Orthorhombic TaNbW6 from first principles

TaNbW6 was built from TaNbW6 (P4/mmm) by rearranging the Nb and Ta atoms into a pattern of space group Amm2.

We optimised the atoms and lattice with plane-wave r2SCAN in VASP, keeping the symmetry. For comparison we relaxed it with the machine-learned potential PET-OMAD-S.

Computing times, on virtual CPUs of a shared Intel Xeon server
Method | k-points | One run
r2SCAN (VASP) | 5×5×5 | not given
r2SCAN (GPAW) | 5×5×5 | 65 min on 8 CPUs
PET-OMAD-S | n/a | under 1 s on 1 CPU
One run is the wall time to compute the 24-atom cell from scratch, at fixed geometry with those k-points, plus any analysis of its bands, orbitals and charges, which differs between methods.

The density of states is a broadened average over interpolated bands, and can be 20% or more from the value at the Fermi level itself.

data_TaNbW6
_symmetry_space_group_name_H-M 'Amm2'
_symmetry_Int_Tables_number 38
_cell_length_a 6.399
_cell_length_b 6.395
_cell_length_c 19.185
_cell_angle_alpha 90
_cell_angle_beta 90
_cell_angle_gamma 90
loop_
_atom_site_label
_atom_site_fract_x
_atom_site_fract_y
_atom_site_fract_z
Nb1 0.5 0 0.5001
Nb2 0.5 0 0.1666
Ta1 0.5 0 0.8334
Nb3 0 0 0
Ta2 0 0 0.6666
Ta3 0 0 0.3334
W1 0.5 0 0.9997
W2 0.5 0 0.6669
W3 0.5 0 0.3334
W4 0 0 0.5001
W5 0 0 0.1669
W6 0 0 0.833
W7 0.2499 0.25 0.4168
W8 0.2503 0.2497 0.0833
W9 0.2503 0.2497 0.2499

At 0 K, PET-OMAD-S finds no imaginary vibration at the zone centre.

Property | Method and value
Formation energy (eV/atom) | r2SCAN gives −0.078, PET-OMAD-S gives −0.055
Volume per atom (Å³) | r2SCAN gives 16.36, PET-OMAD-S gives 16.09
Bulk modulus (GPa) | PET-OMAD-S gives 262
Density of states within 0.4 eV of E_F (states/eV per atom) | r2SCAN gives 0.39

It has no band gap in r2SCAN, and the states at the Fermi level are mainly W d.